Relaxed structures: In2S2Se

The amount of Br in In2S2Se was varied, by putting it in place of one S atom (site 1 of 3) in cells of 20 and 10 atoms. In each cell the atoms and the lattice relaxed.

In2S2Se (C2), relaxed in MS2 (GPAW):
{"group": "C2", "cell": {"a": 11.566, "b": 6.705, "c": 7.076, "beta": 122.26}, "sites": [["In", "4c", 0.0949, 0.7549, 0.3053], ["In", "4c", 0.1088, 0.2478, 0.8199], ["S", "2a", 0, 0.0479, 0], ["S", "2b", 0, 0.9546, 0.5], ["S", "4c", 0.1499, 0.5983, 0.0015], ["Se", "4c", 0.1503, 0.3976, 0.4972]]}

Br substituting for S (site 1 of 3) in In2S2Se (C2), 12.5% Br, relaxed in PBE (GPAW):
20
Lattice="0.0493 -6.8423 -0.0854 2.0604 3.483 6.233 -11.9086 0.0837 -0.1938" pbc="T T T"
S -11.848 -6.432 -0.258
S -10.118 -2.672 -0.197
Br -3.98 -6.227 -0.14
S -1.726 -2.753 -0.035
In -7.98 -1.619 0.889
In -1.728 -5.059 1.159
In -6.039 -4.846 1.825
In 0.019 -1.611 1.871
Se -6.17 -0.54 2.848
S -7.928 -3.554 2.913
Se -9.678 -0.58 2.93
Se -3.701 -4.08 2.992
S -1.977 -0.345 3.026
Se -0.067 -4.055 3.102
In -4.033 -1.603 4.056
In -9.768 1.82 4.174
In -7.821 -1.581 4.914
In -1.829 1.465 4.953
S -5.638 -2.569 5.998
S -3.92 0.382 6.059

Br substituting for S (site 1 of 3) in In2S2Se (C2), 25% Br, relaxed in PBE (GPAW):
10
Lattice="6.1463 -3.4317 -0.1031 6.1101 3.3889 0.3741 -3.9413 0.4398 6.2708" pbc="T T T"
S 6.114 -3.28 -0.037
In 4.322 -1.666 1.091
In 6.212 2.225 2.718
Se 6.02 -0.375 3.08
Se 2.429 -0.281 3.198
S 4.033 3.326 3.474
In 1.951 2.014 4.691
In 4.166 -1.641 4.929
S 0.116 1.033 6.269
Br 4.241 0.85 6.432

Br substituting for S (site 1 of 3) in In2S2Se (C2), 25% Br, relaxed in MS2 (GPAW):
10
Lattice="6.0333 -3.3838 -0.0508 6.0104 3.3607 0.3091 -3.877 0.3265 6.1735" pbc="T T T"
S 5.996 -3.192 -0.006
In 4.223 -1.599 1.188
In 6.092 2.132 2.529
Se 2.368 -0.359 3.13
Se 5.934 -0.409 3.105
S 3.959 3.208 3.35
In 1.962 1.921 4.589
In 4.092 -1.687 4.891
S 0.153 0.901 6.114
Br 4.117 0.764 6.355
